Relaxed structures: TiSnS2Se2

Biaxial strain was applied to TiSnS2Se2 in the (100) plane. Positive strain is tensile. Indices refer to the conventional cell of the ordered crystal (C2/m). The atoms and the rest of the lattice relaxed, so that the only stress is the imposed one.

TiSnS2Se2 (C2/m), -0.8% biaxial strain in the (100) plane, relaxed in r2SCAN+rVV10:
{"group": "C2/m", "cell": {"a": 13.658, "b": 3.559, "c": 6.323, "beta": 117.47}, "sites": [["S", "4i", 0.1169, 0.5, 0.2996], ["Se", "4i", 0.1301, 0, 0.783], ["Sn", "2a", 0, 0, 0], ["Ti", "2d", 0, 0.5, 0.5]]}

TiSnS2Se2 (C2/m), -0.8% biaxial strain in the (100) plane, relaxed in rVV10:
{"group": "C2/m", "cell": {"a": 13.514, "b": 3.631, "c": 6.454, "beta": 118.46}, "sites": [["S", "4i", 0.1203, 0.5, 0.9301], ["Se", "4i", 0.1346, 0, 0.4835], ["Sn", "2a", 0, 0, 0], ["Ti", "2d", 0, 0.5, 0.5]]}

TiSnS2Se2 (C2/m), +0.8% biaxial strain in the (100) plane, relaxed in r2SCAN+rVV10:
{"group": "C2/m", "cell": {"a": 13.457, "b": 3.616, "c": 6.425, "beta": 118.19}, "sites": [["S", "4i", 0.1172, 0.5, 0.9333], ["Se", "4i", 0.1306, 0, 0.4767], ["Sn", "2a", 0, 0, 0], ["Ti", "2d", 0, 0.5, 0.5]]}

TiSnS2Se2 (C2/m), +0.8% biaxial strain in the (100) plane, relaxed in rVV10:
{"group": "C2/m", "cell": {"a": 13.34, "b": 3.69, "c": 6.558, "beta": 119.03}, "sites": [["S", "4i", 0.1203, 0.5, 0.9287], ["Se", "4i", 0.1348, 0, 0.4832], ["Sn", "2a", 0, 0, 0], ["Ti", "2d", 0, 0.5, 0.5]]}

TiSnS2Se2 (C2/m), +1.6% biaxial strain in the (100) plane, relaxed in r2SCAN+rVV10:
{"group": "C2/m", "cell": {"a": 13.367, "b": 3.645, "c": 6.476, "beta": 118.49}, "sites": [["S", "4i", 0.1173, 0.5, 0.9329], ["Se", "4i", 0.1306, 0, 0.4766], ["Sn", "2a", 0, 0, 0], ["Ti", "2d", 0, 0.5, 0.5]]}

TiSnS2Se2 (C2/m), +1.6% biaxial strain in the (100) plane, relaxed in rVV10:
{"group": "C2/m", "cell": {"a": 13.275, "b": 3.719, "c": 6.61, "beta": 119.38}, "sites": [["S", "4i", 0.1203, 0.5, 0.9282], ["Se", "4i", 0.1347, 0, 0.4834], ["Sn", "2a", 0, 0, 0], ["Ti", "2d", 0, 0.5, 0.5]]}

TiSnS2Se2 (C2/m), +1.6% biaxial strain in the (100) plane, other dimensions held, relaxed in r2SCAN+rVV10:
{"group": "C2/m", "cell": {"a": 13.625, "b": 3.645, "c": 6.477, "beta": 118.29}, "sites": [["S", "4i", 0.1151, 0.5, 0.9321], ["Se", "4i", 0.1284, 0, 0.4756], ["Sn", "2a", 0, 0, 0], ["Ti", "2d", 0, 0.5, 0.5]]}

TiSnS2Se2 (C2/m), +1.6% biaxial strain in the (100) plane, other dimensions held, relaxed in rVV10:
{"group": "C2/m", "cell": {"a": 13.472, "b": 3.719, "c": 6.611, "beta": 119.1}, "sites": [["S", "4i", 0.1184, 0.5, 0.9268], ["Se", "4i", 0.133, 0, 0.482], ["Sn", "2a", 0, 0, 0], ["Ti", "2d", 0, 0.5, 0.5]]}
